Relaxed structures: WMoSe2Te2

In WMoSe2Te2, one Se atom in 16 (site 1 of 4) was replaced by Cl or Bi. All runs used one cell of 48 atoms, in which the atoms and the lattice relaxed.

WMoSe2Te2 (P3m1), relaxed in r2SCAN+rVV10:
{"group": "P3m1", "cell": {"a": 3.415, "c": 27.368}, "sites": [["Mo", "1c", "2/3", "1/3", 0.1317], ["Mo", "1c", "2/3", "1/3", 0.6181], ["Se", "1a", 0, 0, 0.0724], ["Se", "1a", 0, 0, 0.191], ["Se", "1c", "2/3", "1/3", 0.3084], ["Se", "1c", "2/3", "1/3", 0.4273], ["Te", "1a", 0, 0, 0.5508], ["Te", "1a", 0, 0, 0.6855], ["Te", "1c", "2/3", "1/3", 0.8148], ["Te", "1c", "2/3", "1/3", 0.9499], ["W", "1a", 0, 0, 0.3678], ["W", "1a", 0, 0, 0.8823]]}

WMoSe2Te2 (P3m1), relaxed in rVV10:
{"group": "P3m1", "cell": {"a": 3.471, "c": 27.435}, "sites": [["Mo", "1c", "2/3", "1/3", 0.132], ["Mo", "1c", "2/3", "1/3", 0.6178], ["Se", "1a", 0, 0, 0.0718], ["Se", "1a", 0, 0, 0.1921], ["Se", "1c", "2/3", "1/3", 0.3073], ["Se", "1c", "2/3", "1/3", 0.428], ["Te", "1a", 0, 0, 0.5496], ["Te", "1a", 0, 0, 0.6861], ["Te", "1c", "2/3", "1/3", 0.814], ["Te", "1c", "2/3", "1/3", 0.9512], ["W", "1a", 0, 0, 0.3676], ["W", "1a", 0, 0, 0.8826]]}

Bi substituting for Se (site 1 of 4) in WMoSe2Te2 (P3m1), 1 in 16, spin-polarized, relaxed in r2SCAN+rVV10:
{"group": "P3m1", "cell": {"a": 6.854, "c": 27.448}, "sites": [["Bi", "1a", 0, 0, 0.2983], ["Mo", "1a", 0, 0, 0.1301], ["Mo", "1a", 0, 0, 0.6183], ["Mo", "3d", 0.0001, 0.5, 0.6183], ["Mo", "3d", 0.5002, 0.0003, 0.1297], ["Se", "1a", 0, 0, 0.4287], ["Se", "1c", "2/3", "1/3", 0.0707], ["Se", "1c", "2/3", "1/3", 0.1889], ["Se", "3d", 0.1664, 0.3328, 0.0708], ["Se", "3d", 0.1673, 0.3346, 0.1888], ["Se", "3d", 0.5, 0.0001, 0.3129], ["Se", "3d", 0.5012, 0.0024, 0.431], ["Te", "1a", 0, 0, 0.8142], ["Te", "1a", 0, 0, 0.9486], ["Te", "1c", "2/3", "1/3", 0.5513], ["Te", "1c", "2/3", "1/3", 0.6852], ["Te", "3d", 0, 0.5, 0.9486], ["Te", "3d", 0.1666, 0.3333, 0.5512], ["Te", "3d", 0.1667, 0.3333, 0.6853], ["Te", "3d", 0.5, 0, 0.8142], ["W", "1c", "2/3", "1/3", 0.3717], ["W", "1c", "2/3", "1/3", 0.8814], ["W", "3d", 0.1667, 0.3334, 0.8814], ["W", "3d", 0.1689, 0.3378, 0.3722]]}

Bi substituting for Se (site 1 of 4) in WMoSe2Te2 (P3m1), 1 in 16, spin-polarized, relaxed in rVV10:
{"group": "P3m1", "cell": {"a": 6.967, "c": 27.521}, "sites": [["Bi", "1a", 0, 0, 0.2968], ["Mo", "1a", 0, 0, 0.1301], ["Mo", "1a", 0, 0, 0.6182], ["Mo", "3d", 0.0001, 0.5, 0.6182], ["Mo", "3d", 0.5002, 0.0005, 0.1297], ["Se", "1a", 0, 0, 0.4294], ["Se", "1c", "2/3", "1/3", 0.0699], ["Se", "1c", "2/3", "1/3", 0.1899], ["Se", "3d", 0.1664, 0.3329, 0.0701], ["Se", "3d", 0.1674, 0.3348, 0.1897], ["Se", "3d", 0.5, 0, 0.3117], ["Se", "3d", 0.5013, 0.0025, 0.4316], ["Te", "1a", 0, 0, 0.8135], ["Te", "1a", 0, 0, 0.9499], ["Te", "1c", "2/3", "1/3", 0.5504], ["Te", "1c", "2/3", "1/3", 0.6861], ["Te", "3d", 0, 0.5, 0.9499], ["Te", "3d", 0.1666, 0.3332, 0.5503], ["Te", "3d", 0.1667, 0.3333, 0.6861], ["Te", "3d", 0.5, 0, 0.8135], ["W", "1c", "2/3", "1/3", 0.3713], ["W", "1c", "2/3", "1/3", 0.8817], ["W", "3d", 0.1667, 0.3333, 0.8817], ["W", "3d", 0.1688, 0.3376, 0.3719]]}
